BaAu2P2 (I4/mmm)

BaAu2P2 was derived from BaCu2P2 (I4/mmm) by replacing Cu by Au.

We optimised the atoms and lattice with plane-wave r2SCAN in VASP, keeping the symmetry. For comparison we relaxed it with PBEsol (VASP), the machine-learned potential PET-OMat-S and SOGGA (VASP).

Computing times, on virtual CPUs of a shared Intel Xeon server
Method | k-points | One run
r2SCAN (VASP) | 10×10×10 | not given
r2SCAN (GPAW) | 10×10×10 | 2.7 min on 8 CPUs
PBEsol (VASP) | 10×10×10 | not given
SOGGA (VASP) | 10×10×10 | not given
PET-OMat-S | n/a | under 1 s on 1 CPU
One run is the wall time to compute the 5-atom cell from scratch, at fixed geometry with those k-points, plus any analysis of its bands, orbitals and charges, which differs between methods.

The cell's proportions changed by 35% as it relaxed. A machine-learned potential finds that this structure, once disturbed, distorts and gains at least 93 meV per atom. The formation energy's elemental references include orthorhombic P. SOGGA is a GGA for solids, which keeps the gradient expansion to second order. The density of states is a broadened average over interpolated bands, and can be 20% or more from the value at the Fermi level itself.

The crystal is tetragonal (I4/mmm). Its primitive cell in POSCAR format:
BaAu2P2
1.0
0 -4.6477 0
0 0 -4.6477
4.9209 -2.3239 2.3239
P Au Ba
2 2 1
Direct
0.3858 0.6142 0.2283
0.6142 0.3858 0.7717
0.75 0.75 0.5
0.25 0.25 0.5
0 0 0

Formation energy (eV/atom): r2SCAN gives −0.521, PBEsol gives −0.510, PET-OMat-S gives −0.459, SOGGA gives −0.504
Volume per atom (Å³): r2SCAN gives 21.26, PBEsol gives 20.38, PET-OMat-S gives 21.77, SOGGA gives 19.98
Density of states at E_F (states/eV per atom): r2SCAN gives 0.19, PBEsol gives 0.22, SOGGA gives 0.24

It has no band gap in r2SCAN, and the states at the Fermi level are mainly P p, Au d and Au s.

At 0 K, PET-OMat-S finds it unstable, with imaginary vibration at the zone centre (down to 60i cm⁻¹).